Relaxed structures: MgSiO3

In MgSiO3, one Si atom in 8 was replaced by C, Ag or Pb. All runs used one cell of 40 atoms, in which the atoms and the lattice relaxed.

C substituting for Si in MgSiO3 (C2/c), 1 in 8, relaxed in HSE06:
40
Lattice="-3.5611 -4.408 -4.789 -3.5744 4.4159 -4.7862 5.8055 4.4018 -4.8922" pbc="T T T"
Mg -1.605 3.53 -13.245
O -0.958 3.573 -11.325
Si 0.636 3.591 -11.025
Mg -2.337 2.065 -10.789
O 1.246 2.31 -10.316
O -3.763 0.531 -9.965
O 0.938 4.875 -10.003
O -6.179 0.821 -8.897
O -1.534 2.034 -8.95
O -1.483 5.21 -8.927
Si 0.101 5.179 -8.603
Si -4.607 0.821 -8.548
Mg 1.923 2.344 -8.452
Mg -2.782 3.584 -8.403
Si -0.886 0.752 -8.253
O 0.693 0.794 -7.932
O 0.687 6.458 -7.883
O -4.02 2.096 -7.817
O 0.374 3.883 -7.585
O -4.338 -0.482 -7.541
O 3.043 4.765 -7.083
O -1.67 0.426 -6.794
O 2.664 2.266 -6.614
O -1.874 -1.821 -6.478
O -2.038 3.624 -6.524
Si -0.465 3.616 -6.169
Mg 1.343 0.854 -6.031
Mg -3.26 1.995 -5.992
Si 3.28 3.571 -5.956
C -1.39 -0.738 -5.888
O -0.043 -0.761 -5.579
O 4.843 3.572 -5.562
O 0.137 2.362 -5.42
O -2.119 -0.45 -4.676
O 2.422 3.905 -4.542
O -2.551 2.087 -4.164
Mg 0.932 2.453 -3.588
Si -1.899 0.782 -3.549
O -0.345 0.856 -3.093
Mg 0.28 0.862 -1.188

C substituting for Si in MgSiO3 (C2/c), 1 in 8, relaxed in PBEsol:
40
Lattice="-3.5918 -4.399 -4.8245 -3.5985 4.4071 -4.8269 5.7399 4.4 -4.8492" pbc="T T T"
Mg -1.721 3.552 -13.285
O -1.053 3.58 -11.359
Si 0.549 3.588 -11.058
Mg -2.357 2.006 -10.849
O 1.148 2.309 -10.323
O -3.804 0.548 -10.057
O 0.873 4.902 -10.059
O -6.228 0.814 -8.97
O -1.594 2.04 -8.981
O -1.561 5.207 -8.962
Si -4.647 0.822 -8.624
Si 0.032 5.186 -8.641
Mg 1.866 2.393 -8.464
Mg -2.842 3.578 -8.45
Si -0.964 0.763 -8.241
O 0.627 0.801 -7.934
O -4.071 2.092 -7.861
O 0.61 6.464 -7.896
O -4.352 -0.511 -7.635
O 0.337 3.862 -7.644
O 2.922 4.829 -6.992
O -1.759 0.453 -6.775
O 2.599 2.279 -6.612
O -2.086 3.619 -6.565
O -1.94 -1.829 -6.48
Si -0.505 3.603 -6.211
Mg 1.287 0.85 -6.033
Mg -3.291 1.951 -6.032
C -1.446 -0.772 -5.87
Si 3.203 3.576 -5.91
O -0.102 -0.775 -5.576
O 4.778 3.58 -5.531
O 0.085 2.351 -5.433
O -2.193 -0.49 -4.626
O 2.348 3.876 -4.476
O -2.581 2.093 -4.193
Mg 0.874 2.481 -3.584
Si -1.945 0.79 -3.538
O -0.379 0.854 -3.093
Mg 0.276 0.849 -1.191

C substituting for Si in MgSiO3 (C2/c), 1 in 8, relaxed in r2SCAN:
40
Lattice="-3.5857 -4.3888 -4.8116 -3.5913 4.3975 -4.8153 5.7363 4.3915 -4.8423" pbc="T T T"
Mg -1.712 3.543 -13.256
O -1.037 3.574 -11.337
Si 0.557 3.585 -11.034
Mg -2.346 2.011 -10.825
O 1.154 2.311 -10.304
O -3.799 0.545 -10.029
O 0.871 4.889 -10.034
O -1.584 2.033 -8.962
O -6.21 0.812 -8.949
O -1.547 5.197 -8.944
Si -4.637 0.82 -8.602
Si 0.038 5.174 -8.621
Mg 1.866 2.377 -8.447
Mg -2.832 3.57 -8.428
Si -0.96 0.761 -8.224
O 0.623 0.799 -7.916
O 0.615 6.446 -7.881
O -4.061 2.085 -7.846
O -4.348 -0.503 -7.613
O 0.335 3.86 -7.624
O 2.93 4.816 -6.979
O -1.753 0.457 -6.767
O 2.599 2.282 -6.598
O -1.935 -1.825 -6.467
O -2.073 3.612 -6.549
Si -0.5 3.6 -6.197
Mg 1.292 0.852 -6.022
Mg -3.283 1.956 -6.019
C -1.441 -0.772 -5.855
Si 3.201 3.571 -5.899
O -0.1 -0.773 -5.561
O 4.768 3.573 -5.52
O 0.089 2.353 -5.426
O -2.188 -0.488 -4.613
O 2.352 3.872 -4.471
O -2.577 2.081 -4.181
Mg 0.873 2.468 -3.58
Si -1.943 0.786 -3.528
O -0.384 0.85 -3.088
Mg 0.272 0.845 -1.188

Ag substituting for Si in MgSiO3 (C2/c), 1 in 8, spin-polarized, relaxed in HSE06:
40
Lattice="-3.8133 -4.4649 -4.8704 -3.5723 4.4161 -5.005 6.0103 4.673 -5.0213" pbc="T T T"
Mg -1.677 3.73 -13.649
O -0.846 3.823 -11.764
Si 0.712 3.909 -11.354
Mg -1.929 2.223 -11.163
O 1.32 2.605 -10.65
O -4.031 0.643 -10.288
O 0.913 5.145 -10.261
O -1.419 2.239 -9.266
O -6.364 0.762 -9.19
O -1.47 5.534 -9.183
Si -4.789 0.857 -8.808
Si 0.105 5.458 -8.835
Mg 2.052 2.635 -8.71
Mg -2.778 3.603 -8.662
Si -0.888 0.936 -8.494
O 0.713 0.987 -8.159
O -4.07 2.079 -8.091
O 0.728 6.71 -8.012
O -4.501 -0.455 -7.78
O 0.369 4.138 -7.84
O -1.763 0.654 -7.148
O 3.134 5.163 -7.043
O -2.669 -2.188 -6.829
O 2.74 2.561 -6.807
O -2.044 3.689 -6.777
Si -0.46 3.807 -6.438
Mg -3.145 1.953 -6.268
Mg 1.46 1.102 -6.221
Ag -1.221 -1.174 -6.146
Si 3.401 3.805 -6.07
O 0.128 2.54 -5.689
O 4.994 3.761 -5.709
O 0.435 -0.539 -5.568
O 2.631 4.137 -4.664
O -2.502 -0.722 -4.337
O -2.684 1.944 -4.299
Mg 0.474 2.368 -3.806
Si -2.138 0.632 -3.547
O -0.549 0.731 -3.194
Mg 0.121 0.695 -1.213

Ag substituting for Si in MgSiO3 (C2/c), 1 in 8, spin-polarized, relaxed in PBEsol:
40
Lattice="-3.804 -4.4379 -4.924 -3.6237 4.4087 -5.0307 5.9113 4.6015 -4.9707" pbc="T T T"
Mg -1.794 3.694 -13.674
O -0.976 3.776 -11.779
Si 0.594 3.852 -11.382
Mg -2.084 2.153 -11.176
O 1.166 2.541 -10.63
O -4.047 0.663 -10.373
O 0.851 5.121 -10.312
O -6.416 0.779 -9.271
O -1.481 2.209 -9.294
O -1.552 5.455 -9.222
Si -4.834 0.879 -8.884
Si 0.031 5.408 -8.866
Mg 1.921 2.59 -8.688
Mg -2.818 3.618 -8.689
Si -0.978 0.896 -8.502
O 0.63 0.938 -8.161
O -4.127 2.103 -8.14
O 0.628 6.665 -8.021
O -4.526 -0.451 -7.869
O 0.32 4.072 -7.876
O -1.872 0.64 -7.157
O 3.019 5.109 -6.995
O -2.702 -2.168 -6.87
O 2.656 2.488 -6.794
O -2.111 3.667 -6.791
Si -0.52 3.768 -6.454
Mg -3.254 1.923 -6.277
Mg 1.384 1.04 -6.219
Ag -1.294 -1.194 -6.134
Si 3.295 3.737 -6.031
O 0.074 2.505 -5.688
O 4.891 3.696 -5.656
O 0.386 -0.574 -5.561
O 2.497 4.043 -4.61
O -2.536 -0.707 -4.347
O -2.716 1.965 -4.317
Mg 0.54 2.427 -3.807
Si -2.144 0.661 -3.56
O -0.547 0.756 -3.209
Mg 0.117 0.703 -1.22

Ag substituting for Si in MgSiO3 (C2/c), 1 in 8, spin-polarized, relaxed in r2SCAN:
40
Lattice="-3.8066 -4.4421 -4.9029 -3.6067 4.4015 -5.014 5.9334 4.6151 -4.9717" pbc="T T T"
Mg -1.763 3.696 -13.639
O -0.93 3.783 -11.753
Si 0.631 3.861 -11.355
Mg -2.035 2.175 -11.152
O 1.215 2.554 -10.623
O -4.047 0.649 -10.337
O 0.866 5.117 -10.28
O -1.463 2.211 -9.266
O -6.394 0.768 -9.233
O -1.523 5.469 -9.189
Si -4.817 0.863 -8.852
Si 0.055 5.41 -8.842
Mg 1.954 2.594 -8.675
Mg -2.808 3.604 -8.665
Si -0.958 0.906 -8.481
O 0.644 0.947 -8.143
O -4.115 2.086 -8.119
O 0.659 6.661 -8.006
O 0.331 4.081 -7.853
O -4.513 -0.458 -7.836
O -1.843 0.649 -7.138
O 3.047 5.119 -6.987
O -2.695 -2.188 -6.85
O 2.673 2.51 -6.777
O -2.088 3.666 -6.775
Si -0.504 3.77 -6.44
Mg -3.229 1.928 -6.26
Mg 1.404 1.055 -6.206
Ag -1.267 -1.199 -6.128
Si 3.315 3.754 -6.023
O 0.087 2.511 -5.68
O 4.906 3.708 -5.654
O 0.409 -0.567 -5.553
O 2.531 4.068 -4.608
O -2.543 -0.703 -4.332
O -2.703 1.958 -4.3
Mg 0.509 2.392 -3.801
Si -2.148 0.651 -3.547
O -0.558 0.74 -3.199
Mg 0.113 0.69 -1.214

Pb substituting for Si in MgSiO3 (C2/c), 1 in 8, relaxed in HSE06:
40
Lattice="-3.7182 -4.4969 -4.9002 -3.5958 4.4492 -4.9482 5.9993 4.5796 -5.0424" pbc="T T T"
Mg -1.627 3.648 -13.656
O -0.807 3.733 -11.781
Si 0.744 3.778 -11.323
Mg -1.941 2.151 -11.195
O 1.342 2.485 -10.612
O -3.116 3.725 -10.568
O 0.954 5.044 -10.261
O -3.922 0.474 -10.201
O -1.362 2.186 -9.306
O -1.43 5.374 -9.266
O -6.295 0.787 -9.15
Si -4.71 0.786 -8.768
Si 0.132 5.372 -8.834
Mg 2.037 2.496 -8.704
Mg -2.649 3.603 -8.658
Si -0.844 0.896 -8.538
O 0.743 0.887 -8.153
O -4.064 2.099 -8.13
O 0.777 6.64 -8.087
O 0.366 4.085 -7.783
O -4.411 -0.474 -7.698
O -1.784 0.695 -7.193
O -2.272 -2.452 -6.969
O 3.12 5.142 -7.022
O 2.748 2.522 -6.816
O -2.043 3.642 -6.736
Si -0.456 3.727 -6.377
Mg 1.527 0.978 -6.249
Mg -3.262 2.068 -6.248
Si 3.384 3.77 -6.066
Pb -1.435 -0.996 -6.006
O 0.155 2.426 -5.688
O 4.983 3.727 -5.742
O 2.606 4.093 -4.647
O -2.575 -0.608 -4.285
O -2.665 2.022 -4.294
Mg 0.66 2.285 -3.815
Si -2.14 0.754 -3.475
O -0.536 0.737 -3.222
Mg 0.179 0.782 -1.239

Pb substituting for Si in MgSiO3 (C2/c), 1 in 8, relaxed in PBEsol:
40
Lattice="-3.719 -4.4802 -4.956 -3.634 4.4372 -4.9801 5.8966 4.528 -4.989" pbc="T T T"
Mg -1.741 3.62 -13.685
O -0.923 3.692 -11.8
Si 0.639 3.734 -11.361
Mg -2.094 2.082 -11.213
O 1.265 2.459 -10.622
O -3.211 3.687 -10.604
O -3.943 0.497 -10.313
O 0.89 5.042 -10.328
O -1.441 2.157 -9.334
O -1.512 5.323 -9.305
O -6.34 0.791 -9.24
Si -4.746 0.789 -8.863
Si 0.057 5.336 -8.872
Mg 1.891 2.477 -8.678
Mg -2.725 3.598 -8.688
Si -0.946 0.862 -8.542
O 0.65 0.842 -8.158
O -4.123 2.101 -8.185
O 0.692 6.595 -8.094
O -4.419 -0.503 -7.817
O 0.313 4.018 -7.84
O -1.893 0.694 -7.188
O -2.234 -2.491 -7.05
O 3.003 5.115 -6.948
O 2.65 2.47 -6.795
O -2.113 3.62 -6.759
Si -0.519 3.694 -6.41
Mg -3.352 2.023 -6.261
Mg 1.444 0.928 -6.244
Pb -1.521 -1.01 -5.987
Si 3.27 3.717 -6.015
O 0.088 2.395 -5.696
O 4.874 3.679 -5.683
O 2.471 4.009 -4.577
O -2.676 2.043 -4.313
O -2.632 -0.597 -4.246
Mg 0.664 2.347 -3.824
Si -2.151 0.783 -3.47
O -0.54 0.749 -3.225
Mg 0.172 0.77 -1.247

Pb substituting for Si in MgSiO3 (C2/c), 1 in 8, relaxed in r2SCAN:
40
Lattice="-3.7206 -4.4741 -4.9374 -3.6245 4.4286 -4.9673 5.91 4.5311 -4.9867" pbc="T T T"
Mg -1.724 3.619 -13.655
O -0.898 3.695 -11.776
Si 0.656 3.737 -11.335
Mg -2.061 2.1 -11.19
O 1.266 2.461 -10.6
O -3.192 3.692 -10.577
O -3.946 0.492 -10.279
O 0.899 5.032 -10.299
O -1.431 2.156 -9.31
O -1.49 5.323 -9.281
O -6.326 0.787 -9.209
Si 0.071 5.33 -8.852
Si -4.739 0.783 -8.833
Mg 1.914 2.477 -8.665
Mg -2.711 3.592 -8.667
Si -0.933 0.868 -8.524
O -4.113 2.091 -8.165
O 0.657 0.851 -8.14
O 0.702 6.588 -8.077
O -4.42 -0.5 -7.787
O 0.32 4.022 -7.818
O -1.871 0.694 -7.174
O -2.263 -2.472 -7.018
O 3.021 5.11 -6.947
O 2.665 2.48 -6.781
O -2.093 3.616 -6.745
Si -0.506 3.694 -6.395
Mg 1.458 0.939 -6.232
Mg -3.331 2.028 -6.25
Pb -1.499 -1.01 -5.98
Si 3.285 3.723 -6.009
O 0.099 2.401 -5.685
O 4.883 3.682 -5.68
O 2.496 4.021 -4.579
O -2.674 2.03 -4.299
O -2.623 -0.598 -4.246
Mg 0.657 2.324 -3.815
Si -2.152 0.771 -3.464
O -0.548 0.741 -3.219
Mg 0.169 0.768 -1.241
